Relaxed structures: In2AlN2As

Biaxial strain was applied to In2AlN2As in the (010) plane. Positive strain is tensile. Indices refer to the conventional cell of the ordered crystal (Pm). The atoms and the rest of the lattice relaxed, so that the only stress is the imposed one.

In2AlN2As (Pm), -1.6% biaxial strain in the (010) plane, relaxed in PBEsol:
{"group": "Pm", "cell": {"a": 6.254, "b": 3.591, "c": 8.886, "beta": 93.41}, "sites": [["Al", "1b", 0.4865, 0.5, 0.0471], ["Al", "1b", 0.8831, 0.5, 0.6421], ["As", "1a", 0.3389, 0, 0.4224], ["As", "1b", 0.5628, 0.5, 0.7862], ["In", "1a", 0.3036, 0, 0.701], ["In", "1a", 0.7095, 0, 0.3394], ["In", "1a", 0.9613, 0, 0.976], ["In", "1b", 0.1282, 0.5, 0.2876], ["N", "1a", 0.6358, 0, 0.0959], ["N", "1a", 0.9675, 0, 0.7241], ["N", "1b", 0.1653, 0.5, 0.0482], ["N", "1b", 0.8577, 0.5, 0.4301]]}

In2AlN2As (Pm), -0.8% biaxial strain in the (010) plane, relaxed in PBEsol:
{"group": "Pm", "cell": {"a": 6.305, "b": 3.565, "c": 8.959, "beta": 93.41}, "sites": [["Al", "1b", 0.4871, 0.5, 0.0467], ["Al", "1b", 0.8813, 0.5, 0.6418], ["As", "1a", 0.3401, 0, 0.4225], ["As", "1b", 0.5616, 0.5, 0.7863], ["In", "1a", 0.3018, 0, 0.6992], ["In", "1a", 0.7083, 0, 0.3384], ["In", "1a", 0.9635, 0, 0.976], ["In", "1b", 0.1273, 0.5, 0.2881], ["N", "1a", 0.636, 0, 0.0962], ["N", "1a", 0.9681, 0, 0.7245], ["N", "1b", 0.1667, 0.5, 0.0499], ["N", "1b", 0.8581, 0.5, 0.4305]]}

In2AlN2As (Pm), +0.8% biaxial strain in the (010) plane, relaxed in PBEsol:
{"group": "Pm", "cell": {"a": 6.407, "b": 3.518, "c": 9.103, "beta": 93.41}, "sites": [["Al", "1b", 0.4882, 0.5, 0.0464], ["Al", "1b", 0.8794, 0.5, 0.6409], ["As", "1a", 0.3413, 0, 0.4229], ["As", "1b", 0.561, 0.5, 0.7869], ["In", "1a", 0.2997, 0, 0.6962], ["In", "1a", 0.7049, 0, 0.3368], ["In", "1a", 0.9684, 0, 0.9756], ["In", "1b", 0.1249, 0.5, 0.2886], ["N", "1a", 0.6349, 0, 0.0972], ["N", "1a", 0.9702, 0, 0.7245], ["N", "1b", 0.169, 0.5, 0.0529], ["N", "1b", 0.8582, 0.5, 0.4309]]}

In2AlN2As (Pm), +1.6% biaxial strain in the (010) plane, relaxed in PBEsol:
{"group": "Pm", "cell": {"a": 6.458, "b": 3.486, "c": 9.175, "beta": 93.41}, "sites": [["Al", "1b", 0.4883, 0.5, 0.047], ["Al", "1b", 0.8793, 0.5, 0.6401], ["As", "1a", 0.3414, 0, 0.4232], ["As", "1b", 0.5624, 0.5, 0.7879], ["In", "1a", 0.2989, 0, 0.6953], ["In", "1a", 0.7026, 0, 0.336], ["In", "1a", 0.9717, 0, 0.9753], ["In", "1b", 0.1224, 0.5, 0.2879], ["N", "1a", 0.6323, 0, 0.0984], ["N", "1a", 0.9718, 0, 0.7242], ["N", "1b", 0.171, 0.5, 0.0539], ["N", "1b", 0.858, 0.5, 0.4308]]}

In2AlN2As (Pm), +1.6% biaxial strain in the (010) plane, other dimensions held, relaxed in PBEsol:
{"group": "Pm", "cell": {"a": 6.458, "b": 3.544, "c": 9.175, "beta": 93.41}, "sites": [["Al", "1b", 0.4898, 0.5, 0.0465], ["Al", "1b", 0.8782, 0.5, 0.6412], ["As", "1a", 0.3409, 0, 0.4217], ["As", "1b", 0.5578, 0.5, 0.7864], ["In", "1a", 0.2987, 0, 0.6941], ["In", "1a", 0.7045, 0, 0.3367], ["In", "1a", 0.9735, 0, 0.9757], ["In", "1b", 0.1243, 0.5, 0.2898], ["N", "1a", 0.635, 0, 0.0977], ["N", "1a", 0.9704, 0, 0.7243], ["N", "1b", 0.1702, 0.5, 0.0548], ["N", "1b", 0.8568, 0.5, 0.4311]]}
